Relaxed structures: Zn4SeTe3

One point defect at a time was put into Zn4SeTe3: Te vacancy (site 1 of 2); Te vacancy (site 2 of 2). The perfect cell has 32 atoms. Its lattice was held, and the atoms relaxed.

Zn4SeTe3 (Pmm2), relaxed in HSE06:
{"group": "Pmm2", "cell": {"a": 4.27, "b": 8.553, "c": 6.019}, "sites": [["Se", "1a", 0, 0, 0.2496], ["Te", "1b", 0, 0.5, 0.2511], ["Te", "2h", 0.5, 0.2427, 0.7504], ["Zn", "1c", 0.5, 0, 0.0245], ["Zn", "1d", 0.5, 0.5, 0.9924], ["Zn", "2g", 0, 0.2367, 0.4908]]}

A neutral Te vacancy (site 1 of 2) in Zn4SeTe3 (Pmm2), 32-atom cell, relaxed in HSE06:
31
Lattice="8.5394 0 6.0186 -8.5394 0 6.0186 0 -8.5533 -6.0186" pbc="T T T"
Zn 0.057 -6.602 -3.101
Te -2.135 -6.57 -1.568
Te 2.132 -6.469 -1.482
Zn -2.135 -4.353 -0.082
Zn 2.104 -4.188 -0.111
Zn 6.405 -8.522 0.097
Zn -2.135 -8.189 0.468
Te -4.255 -4.233 1.476
Te -0.015 -4.233 1.476
Se -0.028 -0.03 1.458
Te 4.203 -4.263 1.551
Zn 4.212 -6.602 2.917
Zn -4.337 -6.454 2.911
Zn 0.068 -6.454 2.911
Zn -3.404 -2.005 2.958
Zn -0.866 -2.005 2.958
Zn 4.164 -2.013 3.058
Te -2.135 -6.449 4.429
Te -6.117 -2.062 4.401
Te 1.847 -2.062 4.401
Te 2.137 -6.469 4.537
Te 6.405 -2.098 4.508
Zn 2.166 -4.188 5.907
Zn -6.451 -0.08 6.102
Zn 2.181 -0.08 6.102
Zn -2.135 -4.678 6.305
Se 4.298 -0.03 7.476
Te 0.066 -4.263 7.57
Se -4.302 -0.007 7.554
Se 0.033 -0.007 7.554
Zn 0.106 -2.013 9.076

A neutral Te vacancy (site 1 of 2) in Zn4SeTe3 (Pmm2), 32-atom cell, relaxed in PBEsol:
31
Lattice="8.4368 0 5.9392 -8.4368 0 5.9392 0 -8.4433 -5.9392" pbc="T T T"
Zn 0.058 -6.519 -3.069
Te -2.109 -6.484 -1.56
Te 2.107 -6.386 -1.459
Zn -2.109 -4.303 -0.084
Zn 2.077 -4.127 -0.114
Zn 6.328 -8.411 0.101
Zn -2.109 -8.098 0.448
Se -0.029 -0.053 1.448
Te -4.201 -4.157 1.465
Te -0.017 -4.157 1.465
Te 4.146 -4.207 1.529
Zn 4.161 -6.519 2.87
Zn -4.284 -6.368 2.864
Zn 0.065 -6.368 2.864
Zn -3.358 -1.982 2.965
Zn -0.86 -1.982 2.965
Zn 4.106 -1.989 3.016
Te -6.014 -2.033 4.326
Te 1.796 -2.033 4.326
Te -2.109 -6.369 4.362
Te 6.328 -2.071 4.446
Te 2.111 -6.386 4.481
Zn 2.142 -4.127 5.825
Zn -6.373 -0.084 6.027
Zn 2.155 -0.084 6.027
Zn -2.109 -4.594 6.202
Se 4.247 -0.053 7.387
Te 0.072 -4.207 7.469
Se -4.259 -0.01 7.451
Se 0.041 -0.01 7.451
Zn 0.112 -1.989 8.955

A neutral Te vacancy (site 1 of 2) in Zn4SeTe3 (Pmm2), 32-atom cell, relaxed in r2SCAN:
31
Lattice="8.4981 0 5.9868 -8.4981 0 5.9868 0 -8.5021 -5.9868" pbc="T T T"
Zn 0.056 -6.563 -3.088
Te -2.125 -6.541 -1.563
Te 2.123 -6.43 -1.475
Zn -2.125 -4.333 -0.087
Zn 2.094 -4.162 -0.11
Zn 6.374 -8.469 0.096
Zn -2.125 -8.148 0.469
Te -4.231 -4.202 1.467
Te -0.018 -4.202 1.467
Te 4.184 -4.236 1.54
Se -0.031 -0.037 1.453
Zn 4.193 -6.563 2.899
Zn -4.314 -6.414 2.892
Zn 0.065 -6.414 2.892
Zn -3.373 -1.994 2.955
Zn -0.876 -1.994 2.955
Zn 4.139 -2 3.043
Te -2.125 -6.406 4.404
Te -6.079 -2.048 4.378
Te 1.83 -2.048 4.378
Te 2.126 -6.43 4.512
Te 6.374 -2.085 4.482
Zn 2.155 -4.162 5.876
Zn -6.422 -0.08 6.074
Zn 2.173 -0.08 6.074
Zn -2.125 -4.637 6.263
Se 4.28 -0.037 7.44
Te 0.065 -4.236 7.527
Se -4.284 -0.009 7.514
Se 0.035 -0.009 7.514
Zn 0.11 -2 9.03

A neutral Te vacancy (site 2 of 2) in Zn4SeTe3 (Pmm2), 32-atom cell, relaxed in HSE06:
{"group": "Fmm2", "cell": {"a": 17.079, "b": 17.107, "c": 12.037}, "sites": [["Se", "8b", 0.25, 0.25, 0.1236], ["Se", "8c", 0, 0.2493, 0.1321], ["Te", "4a", 0, 0, 0.1259], ["Te", "8d", 0.2348, 0, 0.6351], ["Te", "16e", 0.1238, 0.1246, 0.8757], ["Te", "16e", 0.128, 0.1281, 0.3745], ["Zn", "8c", 0, 0.1326, 0.0062], ["Zn", "8c", 0, 0.1592, 0.4802], ["Zn", "8d", 0.0744, 0, 0.7462], ["Zn", "8d", 0.13, 0, 0.2479], ["Zn", "16e", 0.1292, 0.2464, 0.7418], ["Zn", "16e", 0.2475, 0.1264, 0.0098]]}

A neutral Te vacancy (site 2 of 2) in Zn4SeTe3 (Pmm2), 32-atom cell, relaxed in PBEsol:
{"group": "Fmm2", "cell": {"a": 16.874, "b": 16.887, "c": 11.878}, "sites": [["Se", "8b", 0.25, 0.25, 0.1232], ["Se", "8c", 0, 0.2491, 0.1334], ["Te", "4a", 0, 0, 0.1255], ["Te", "8d", 0.2334, 0, 0.6365], ["Te", "16e", 0.1237, 0.1234, 0.8748], ["Te", "16e", 0.1284, 0.1281, 0.3748], ["Zn", "8c", 0, 0.1332, 0.006], ["Zn", "8c", 0, 0.1582, 0.4819], ["Zn", "8d", 0.0741, 0, 0.7426], ["Zn", "8d", 0.1301, 0, 0.2483], ["Zn", "16e", 0.1291, 0.2463, 0.7421], ["Zn", "16e", 0.2473, 0.1261, 0.0098]]}

A neutral Te vacancy (site 2 of 2) in Zn4SeTe3 (Pmm2), 32-atom cell, relaxed in r2SCAN:
{"group": "Fmm2", "cell": {"a": 16.996, "b": 17.004, "c": 11.974}, "sites": [["Se", "8b", 0.25, 0.25, 0.1235], ["Se", "8c", 0, 0.2495, 0.1325], ["Te", "4a", 0, 0, 0.1257], ["Te", "8d", 0.2346, 0, 0.6352], ["Te", "16e", 0.1236, 0.1244, 0.8755], ["Te", "16e", 0.128, 0.128, 0.3748], ["Zn", "8c", 0, 0.133, 0.0062], ["Zn", "8c", 0, 0.159, 0.4807], ["Zn", "8d", 0.0736, 0, 0.7453], ["Zn", "8d", 0.1301, 0, 0.2479], ["Zn", "16e", 0.1291, 0.2465, 0.7419], ["Zn", "16e", 0.2474, 0.1264, 0.0096]]}
